Relaxed structures: InGaPSb

The amount of Sn in InGaPSb was varied, by putting it in place of one Ga atom (next to 4 P) in cells of 32 and 16 atoms. In each cell the atoms and the lattice relaxed.

InGaPSb (P3m1), relaxed in PBE (VASP):
{"group": "P3m1", "cell": {"a": 4.284, "c": 14.205}, "sites": [["Ga", "1a", 0, 0, 0.2549], ["Ga", "1c", "2/3", "1/3", 0.4721], ["In", "1a", 0, 0, 0.7397], ["In", "1c", "2/3", "1/3", 0.0278], ["P", "1a", 0, 0, 0.0852], ["P", "1c", "2/3", "1/3", 0.303], ["Sb", "1a", 0, 0, 0.54], ["Sb", "1c", "2/3", "1/3", 0.8263]]}

InGaPSb (P3m1), relaxed in r2SCAN (VASP):
{"group": "P3m1", "cell": {"a": 4.236, "c": 14.059}, "sites": [["Ga", "1a", 0, 0, 0.2549], ["Ga", "1c", "2/3", "1/3", 0.4725], ["In", "1a", 0, 0, 0.7397], ["In", "1c", "2/3", "1/3", 0.027], ["P", "1a", 0, 0, 0.0854], ["P", "1c", "2/3", "1/3", 0.3033], ["Sb", "1a", 0, 0, 0.5402], ["Sb", "1c", "2/3", "1/3", 0.8261]]}

Sn substituting for Ga (next to 4 P) in InGaPSb (P3m1), 12.5% Sn, spin-polarized, relaxed in PBE (VASP):
{"group": "P3m1", "cell": {"a": 8.661, "c": 14.132}, "sites": [["Ga", "1a", 0, 0, 0.47], ["Ga", "3d", 0.0071, 0.5036, 0.4735], ["Ga", "3d", 0.1685, 0.337, 0.2543], ["In", "1a", 0, 0, 0.03], ["In", "1c", "2/3", "1/3", 0.734], ["In", "3d", 0.0007, 0.5003, 0.0282], ["In", "3d", 0.1665, 0.3331, 0.7416], ["P", "1a", 0, 0, 0.3001], ["P", "1c", "2/3", "1/3", 0.082], ["P", "3d", 0.0243, 0.5122, 0.304], ["P", "3d", 0.167, 0.3339, 0.0839], ["Sb", "1a", 0, 0, 0.8271], ["Sb", "1c", "2/3", "1/3", 0.5318], ["Sb", "3d", 0.1653, 0.3306, 0.5409], ["Sb", "3d", 0.5017, 0.0033, 0.8246], ["Sn", "1c", "2/3", "1/3", 0.2676]]}

Sn substituting for Ga (next to 4 P) in InGaPSb (P3m1), 25% Sn, spin-polarized, relaxed in PBE (VASP):
16
Lattice="2.193 -3.7984 0 -4.386 0 0 0 0 -28.1221" pbc="T T T"
Sb 0 -2.532 -25.618
In 0 0 -24.472
Sb 0 0 -21.625
Ga 0 -2.532 -20.706
P 0 -2.532 -18.297
Ga 0 0 -17.64
P 0 0 -15.225
In 0 -2.532 -14.464
Sb 0 -2.532 -11.589
In 0 0 -10.458
Sb 0 0 -7.592
Ga 0 -2.532 -6.723
P 0 -2.532 -4.308
Sn 0 0 -3.687
P 0 0 -1.105
In 0 -2.532 -0.349

Sn substituting for Ga (next to 4 P) in InGaPSb (P3m1), 25% Sn, spin-polarized, relaxed in r2SCAN (VASP):
16
Lattice="2.1678 -3.7547 0 -4.3356 0 0 0 0 -27.8611" pbc="T T T"
Sb 0 -2.503 -25.383
In 0 0 -24.241
Sb 0 0 -21.426
Ga 0 -2.503 -20.515
P 0 -2.503 -18.131
Ga 0 0 -17.471
P 0 0 -15.084
In 0 -2.503 -14.322
Sb 0 -2.503 -11.481
In 0 0 -10.355
Sb 0 0 -7.522
Ga 0 -2.503 -6.663
P 0 -2.503 -4.273
Sn 0 0 -3.653
P 0 0 -1.1
In 0 -2.503 -0.344
